Relaxed structures: RuRh

Hydrostatic pressure was applied to RuRh. The atoms and the lattice relaxed at each pressure.

RuRh (C2), relaxed in AM05 (VASP):
{"group": "C2", "cell": {"a": 8.042, "b": 4.642, "c": 5.021, "beta": 122.08}, "sites": [["Rh", "2a", 0, 0.7508, 0], ["Rh", "4c", 0.1659, 0.4158, 0.4992], ["Ru", "2b", 0, 0.9174, 0.5], ["Ru", "4c", 0.1675, 0.25, 0.0017]]}

RuRh (C2), at 4 GPa, relaxed in r2SCAN (VASP):
{"group": "C2", "cell": {"a": 8.091, "b": 4.671, "c": 5.05, "beta": 122.1}, "sites": [["Rh", "2a", 0, 0.7506, 0], ["Rh", "4c", 0.1659, 0.4159, 0.4992], ["Ru", "2b", 0, 0.9174, 0.5], ["Ru", "4c", 0.1675, 0.2501, 0.0019]]}

RuRh (C2), at 4 GPa, relaxed in PBEsol (GPAW):
{"group": "C2", "cell": {"a": 8.05, "b": 4.647, "c": 5.03, "beta": 122.06}, "sites": [["Rh", "2a", 0, 0.7508, 0], ["Rh", "4c", 0.1659, 0.4158, 0.4992], ["Ru", "2b", 0, 0.9175, 0.5], ["Ru", "4c", 0.1676, 0.25, 0.0017]]}

RuRh (C2), at 4 GPa, relaxed in AM05 (VASP):
{"group": "C2", "cell": {"a": 8.009, "b": 4.623, "c": 5.002, "beta": 122.07}, "sites": [["Rh", "2a", 0, 0.7507, 0], ["Rh", "4c", 0.166, 0.4159, 0.4992], ["Ru", "2b", 0, 0.9174, 0.5], ["Ru", "4c", 0.1675, 0.2501, 0.0017]]}

RuRh (C2), at 8 GPa, relaxed in r2SCAN (VASP):
{"group": "C2", "cell": {"a": 8.058, "b": 4.652, "c": 5.032, "beta": 122.08}, "sites": [["Rh", "2a", 0, 0.7506, 0], ["Rh", "4c", 0.166, 0.4159, 0.4992], ["Ru", "2b", 0, 0.9173, 0.5], ["Ru", "4c", 0.1674, 0.2501, 0.0018]]}

RuRh (C2), at 8 GPa, relaxed in PBEsol (GPAW):
{"group": "C2", "cell": {"a": 8.018, "b": 4.629, "c": 5.012, "beta": 122.05}, "sites": [["Rh", "2a", 0, 0.7508, 0], ["Rh", "4c", 0.1659, 0.4159, 0.4992], ["Ru", "2b", 0, 0.9174, 0.5], ["Ru", "4c", 0.1675, 0.25, 0.0017]]}

RuRh (C2), at 8 GPa, relaxed in AM05 (VASP):
{"group": "C2", "cell": {"a": 7.978, "b": 4.606, "c": 4.985, "beta": 122.06}, "sites": [["Rh", "2a", 0, 0.7507, 0], ["Rh", "4c", 0.166, 0.4159, 0.4992], ["Ru", "2b", 0, 0.9173, 0.5], ["Ru", "4c", 0.1674, 0.2501, 0.0016]]}

RuRh (C2), at 12 GPa, relaxed in r2SCAN (VASP):
{"group": "C2", "cell": {"a": 8.027, "b": 4.633, "c": 5.015, "beta": 122.07}, "sites": [["Rh", "2a", 0, 0.7506, 0], ["Rh", "4c", 0.166, 0.4159, 0.4992], ["Ru", "2b", 0, 0.9173, 0.5], ["Ru", "4c", 0.1674, 0.2502, 0.0018]]}

RuRh (C2), at 12 GPa, relaxed in PBEsol (GPAW):
{"group": "C2", "cell": {"a": 7.988, "b": 4.611, "c": 4.994, "beta": 122.04}, "sites": [["Rh", "2a", 0, 0.7508, 0], ["Rh", "4c", 0.166, 0.4159, 0.4992], ["Ru", "2b", 0, 0.9174, 0.5], ["Ru", "4c", 0.1675, 0.25, 0.0016]]}

RuRh (C2), at 12 GPa, relaxed in AM05 (VASP):
{"group": "C2", "cell": {"a": 7.949, "b": 4.589, "c": 4.968, "beta": 122.05}, "sites": [["Rh", "2a", 0, 0.7506, 0], ["Rh", "4c", 0.166, 0.416, 0.4992], ["Ru", "2b", 0, 0.9173, 0.5], ["Ru", "4c", 0.1674, 0.2501, 0.0016]]}

RuRh (C2), at 16 GPa, relaxed in r2SCAN (VASP):
{"group": "C2", "cell": {"a": 7.997, "b": 4.617, "c": 4.998, "beta": 122.06}, "sites": [["Rh", "2a", 0, 0.7506, 0], ["Rh", "4c", 0.166, 0.4159, 0.4993], ["Ru", "2b", 0, 0.9172, 0.5], ["Ru", "4c", 0.1674, 0.2502, 0.0018]]}

RuRh (C2), at 16 GPa, relaxed in PBEsol (GPAW):
{"group": "C2", "cell": {"a": 7.96, "b": 4.595, "c": 4.978, "beta": 122.04}, "sites": [["Rh", "2a", 0, 0.7507, 0], ["Rh", "4c", 0.166, 0.4159, 0.4992], ["Ru", "2b", 0, 0.9173, 0.5], ["Ru", "4c", 0.1675, 0.2501, 0.0016]]}

RuRh (C2), at 16 GPa, relaxed in AM05 (VASP):
{"group": "C2", "cell": {"a": 7.922, "b": 4.573, "c": 4.952, "beta": 122.04}, "sites": [["Rh", "2a", 0, 0.7506, 0], ["Rh", "4c", 0.166, 0.416, 0.4993], ["Ru", "2b", 0, 0.9172, 0.5], ["Ru", "4c", 0.1674, 0.2501, 0.0016]]}
